Relaxed structures: Co5Pt4Ni4

Films of Co5Pt4Ni4 were cut with (100), (110) or (101) faces. Each has the bulk's composition, and bare surfaces. Indices refer to the conventional cell of the ordered crystal (I4/m). The in-plane lattice was held at the bulk's, and all atoms relaxed.

Co5Pt4Ni4 (I4/m), spin-polarized, relaxed in PBEsol:
{"group": "I4/m", "cell": {"a": 9.226, "c": 3.667}, "sites": [["Co", "2a", 0, 0, 0], ["Co", "8h", 0.0386, 0.8143, 0.5], ["Ni", "8h", 0.0759, 0.6096, 0], ["Pt", "8h", 0.146, 0.2311, 0]]}

The (100) surface of Co5Pt4Ni4 (I4/m), 9.2 Å film, spin-polarized, relaxed in r2SCAN:
26
Lattice="3.7165 0 0 0 9.2727 0 0 0 21.8797" pbc="T T F"
Pt 1.858 3.184 6.523
Co 0 4.96 7.021
Pt 1.858 6.833 7.242
Ni 0 8.574 7.767
Ni 1.858 1.009 7.926
Co 0 2.894 8.243
Co 1.858 4.641 8.564
Co 0 6.378 8.931
Ni 1.858 8.292 9.332
Ni 0 0.723 9.663
Pt 1.858 2.485 9.97
Co 0 4.286 10.333
Pt 1.858 5.993 10.763
Pt 0 7.917 11.117
Co 1.858 0.351 11.547
Pt 0 2.151 11.91
Ni 1.858 3.913 12.217
Ni 0 5.617 12.547
Co 1.858 7.531 12.949
Co 0 9.268 13.316
Co 1.858 1.742 13.636
Ni 0 3.627 13.954
Ni 1.858 5.335 14.113
Pt 0 7.076 14.638
Co 1.858 8.949 14.858
Pt 0 1.453 15.357

The (100) surface of Co5Pt4Ni4 (I4/m), 9.2 Å film, spin-polarized, relaxed in PBEsol:
26
Lattice="3.667 0 0 0 9.2264 0 0 0 21.8797" pbc="T T F"
Pt 1.834 3.178 6.592
Co 0 4.928 7.046
Pt 1.834 6.772 7.26
Ni 0 8.526 7.75
Ni 1.834 0.995 7.952
Co 0 2.871 8.281
Co 1.834 4.626 8.602
Co 0 6.355 8.947
Ni 1.834 8.224 9.339
Ni 0 0.713 9.664
Pt 1.834 2.48 9.972
Co 0 4.254 10.363
Pt 1.834 5.963 10.751
Pt 0 7.877 11.129
Co 1.834 0.36 11.516
Pt 0 2.133 11.908
Ni 1.834 3.9 12.216
Ni 0 5.616 12.541
Co 1.834 7.484 12.933
Co 0 9.213 13.278
Co 1.834 1.743 13.599
Ni 0 3.619 13.927
Ni 1.834 5.313 14.13
Pt 0 7.068 14.619
Co 1.834 8.912 14.833
Pt 0 1.435 15.287

The (110) surface of Co5Pt4Ni4 (I4/m), 13.0 Å film, spin-polarized, relaxed in r2SCAN:
26
Lattice="3.7165 0 0 -1.8583 6.5568 0 0 0 25.6097" pbc="T T F"
Ni 0 4.612 6.651
Pt 1.858 0.575 7.015
Ni 1.858 3.09 7.522
Co 1.858 5.642 8.049
Co 0 1.448 8.538
Pt 0 4.059 8.993
Co 1.858 0.014 9.478
Pt 1.858 2.476 10.119
Co 1.858 5.099 10.495
Co 0 0.959 10.978
Ni 0 3.494 11.602
Pt 0 5.992 11.996
Ni 1.858 2.059 12.606
Ni 1.858 4.498 13.004
Pt 0 0.564 13.614
Ni 0 3.063 14.008
Co 0 5.598 14.631
Co 1.858 1.458 15.114
Pt 1.858 4.081 15.49
Co 1.858 6.543 16.131
Pt 0 2.497 16.617
Co 0 5.109 17.072
Co 1.858 0.915 17.561
Ni 1.858 3.467 18.088
Pt 1.858 5.982 18.595
Ni 0 1.944 18.959

The (110) surface of Co5Pt4Ni4 (I4/m), 13.0 Å film, spin-polarized, relaxed in PBEsol:
26
Lattice="3.667 0 0 -1.8335 6.524 0 0 0 25.6097" pbc="T T F"
Ni 0 4.584 6.672
Pt 1.834 0.549 7.078
Ni 1.834 3.043 7.546
Co 1.834 5.585 8.045
Co 0 1.465 8.557
Pt 0 4.058 9.008
Co 1.834 0.005 9.517
Pt 1.834 2.452 10.106
Co 1.834 5.062 10.508
Co 0 0.958 10.996
Ni 0 3.485 11.593
Pt 0 5.975 11.997
Ni 1.834 2.049 12.589
Ni 1.834 4.475 13.021
Pt 0 0.549 13.613
Ni 0 3.039 14.016
Co 0 5.566 14.613
Co 1.834 1.462 15.101
Pt 1.834 4.072 15.503
Co 1.834 6.519 16.092
Pt 0 2.466 16.601
Co 0 5.059 17.053
Co 1.834 0.939 17.564
Ni 1.834 3.481 18.064
Pt 1.834 5.975 18.531
Ni 0 1.94 18.938

The (101) surface of Co5Pt4Ni4 (I4/m), 10.2 Å film, spin-polarized, relaxed in r2SCAN:
39
Lattice="6.815 -0.004 0 -0.5026 6.7965 0 0 0 22.9594" pbc="T T F"
Co 1.379 1.001 6.644
Ni 3.329 4.064 6.908
Co 5.827 0.498 7.07
Pt 0.925 3.497 7.235
Pt 2.894 6.56 7.42
Ni 5.252 2.752 7.836
Co 0.533 5.853 8.151
Ni 2.897 2.138 8.294
Pt 4.962 5.162 8.412
Pt 0.384 1.451 8.891
Co 2.37 4.595 9.1
Ni 4.749 0.887 9.352
Co 0.042 3.937 9.658
Co 2.426 0.085 9.872
Ni 4.424 3.193 10.126
Co -0.412 6.213 10.392
Pt 2.034 2.589 10.701
Pt 3.907 5.66 10.927
Ni 6.299 1.833 11.229
Co 1.493 4.942 11.48
Ni 4.005 1.251 11.73
Pt 5.894 4.22 12.032
Pt 1.455 0.498 12.258
Co 3.398 3.671 12.567
Ni 5.377 6.687 12.834
Co 1.062 3.002 13.088
Co 2.944 5.947 13.302
Ni 5.554 2.196 13.607
Co 0.616 5.289 13.859
Pt 3.105 1.637 14.068
Pt 4.839 4.718 14.548
Ni 0.592 0.949 14.665
Co 2.453 4.031 14.809
Ni 5.052 0.332 15.123
Pt 0.092 3.324 15.539
Pt 2.061 6.387 15.725
Co 4.477 2.585 15.889
Ni -0.343 5.82 16.051
Co 2.11 2.086 16.315

The (101) surface of Co5Pt4Ni4 (I4/m), 10.2 Å film, spin-polarized, relaxed in PBEsol:
39
Lattice="6.7768 -0.0001 0 -0.496 6.7586 0 0 0 22.9594" pbc="T T F"
Co 1.391 1.009 6.728
Ni 3.309 4.021 6.976
Co 5.877 0.437 7.152
Pt 0.912 3.478 7.33
Pt 2.897 6.524 7.494
Ni 5.238 2.677 7.842
Co 0.521 5.859 8.143
Ni 2.907 2.117 8.345
Pt 4.964 5.091 8.435
Pt 0.422 1.441 8.949
Co 2.368 4.56 9.113
Ni 4.792 0.836 9.378
Co 0.041 3.907 9.706
Co 2.414 0.086 9.883
Ni 4.419 3.16 10.144
Co -0.438 6.185 10.405
Pt 2.033 2.594 10.728
Pt 3.87 5.6 10.922
Ni 6.269 1.849 11.258
Co 1.487 4.915 11.48
Ni 3.979 1.223 11.701
Pt 5.882 4.23 12.037
Pt 1.437 0.479 12.232
Co 3.413 3.646 12.554
Ni 5.333 6.671 12.815
Co 1.057 2.986 13.076
Co 2.934 5.924 13.254
Ni 5.455 2.236 13.581
Co 0.607 5.27 13.846
Pt 3.049 1.631 14.011
Pt 4.788 4.74 14.525
Ni 0.564 0.956 14.614
Co 2.454 3.972 14.816
Ni 5.009 0.395 15.117
Pt 0.077 3.307 15.465
Pt 2.062 6.353 15.63
Co 4.37 2.635 15.807
Ni -0.334 5.81 15.984
Co 2.08 2.063 16.231
